Relaxed structures: LuH2

Biaxial strain was applied to LuH2 in the (001) plane. Positive strain is tensile. The atoms and the rest of the lattice relaxed, so that the only stress is the imposed one.

LuH2 (Fm-3m), +0.75% biaxial strain in the (001) plane, relaxed in PBEsol (our DFT code):
{"group": "I4/mmm", "cell": {"a": 3.532, "c": 4.925}, "sites": [["H", "4d", 0, 0.5, 0.25], ["Lu", "2a", 0, 0, 0]]}

LuH2 (Fm-3m), +0.75% biaxial strain in the (001) plane, relaxed in r2SCAN (our DFT code):
{"group": "I4/mmm", "cell": {"a": 3.557, "c": 4.963}, "sites": [["H", "4d", 0, 0.5, 0.25], ["Lu", "2a", 0, 0, 0]]}

LuH2 (Fm-3m), +0.75% biaxial strain in the (001) plane, relaxed in vdW-DF-cx (SIESTA):
{"group": "I4/mmm", "cell": {"a": 3.54, "c": 4.936}, "sites": [["H", "4d", 0, 0.5, 0.25], ["Lu", "2a", 0, 0, 0]]}

LuH2 (Fm-3m), +1.5% biaxial strain in the (001) plane, relaxed in PBEsol (our DFT code):
{"group": "I4/mmm", "cell": {"a": 3.558, "c": 4.892}, "sites": [["H", "4d", 0, 0.5, 0.25], ["Lu", "2a", 0, 0, 0]]}

LuH2 (Fm-3m), +1.5% biaxial strain in the (001) plane, relaxed in r2SCAN (our DFT code):
{"group": "I4/mmm", "cell": {"a": 3.584, "c": 4.933}, "sites": [["H", "4d", 0, 0.5, 0.25], ["Lu", "2a", 0, 0, 0]]}

LuH2 (Fm-3m), +1.5% biaxial strain in the (001) plane, relaxed in vdW-DF-cx (SIESTA):
{"group": "I4/mmm", "cell": {"a": 3.567, "c": 4.904}, "sites": [["H", "4d", 0, 0.5, 0.25], ["Lu", "2a", 0, 0, 0]]}

LuH2 (Fm-3m), +2.25% biaxial strain in the (001) plane, relaxed in PBEsol (our DFT code):
{"group": "I4/mmm", "cell": {"a": 3.585, "c": 4.86}, "sites": [["H", "4d", 0, 0.5, 0.25], ["Lu", "2a", 0, 0, 0]]}

LuH2 (Fm-3m), +2.25% biaxial strain in the (001) plane, relaxed in LDA (VASP):
{"group": "I4/mmm", "cell": {"a": 3.557, "c": 4.819}, "sites": [["H", "4d", 0, 0.5, 0.25], ["Lu", "2a", 0, 0, 0]]}

LuH2 (Fm-3m), +2.25% biaxial strain in the (001) plane, relaxed in r2SCAN (our DFT code):
{"group": "I4/mmm", "cell": {"a": 3.61, "c": 4.904}, "sites": [["H", "4d", 0, 0.5, 0.25], ["Lu", "2a", 0, 0, 0]]}

LuH2 (Fm-3m), +2.25% biaxial strain in the (001) plane, relaxed in vdW-DF-cx (SIESTA):
{"group": "I4/mmm", "cell": {"a": 3.593, "c": 4.874}, "sites": [["H", "4d", 0, 0.5, 0.25], ["Lu", "2a", 0, 0, 0]]}

LuH2 (Fm-3m), +2.25% biaxial strain in the (001) plane, other dimensions held, relaxed in PBEsol (our DFT code):
{"group": "I4/mmm", "cell": {"a": 3.585, "c": 4.958}, "sites": [["H", "4d", 0, 0.5, 0.25], ["Lu", "2a", 0, 0, 0]]}

LuH2 (Fm-3m), +2.25% biaxial strain in the (001) plane, other dimensions held, relaxed in r2SCAN (our DFT code):
{"group": "I4/mmm", "cell": {"a": 3.61, "c": 4.993}, "sites": [["H", "4d", 0, 0.5, 0.25], ["Lu", "2a", 0, 0, 0]]}

LuH2 (Fm-3m), +2.25% biaxial strain in the (001) plane, other dimensions held, relaxed in vdW-DF-cx (SIESTA):
{"group": "I4/mmm", "cell": {"a": 3.593, "c": 4.97}, "sites": [["H", "4d", 0, 0.5, 0.25], ["Lu", "2a", 0, 0, 0]]}
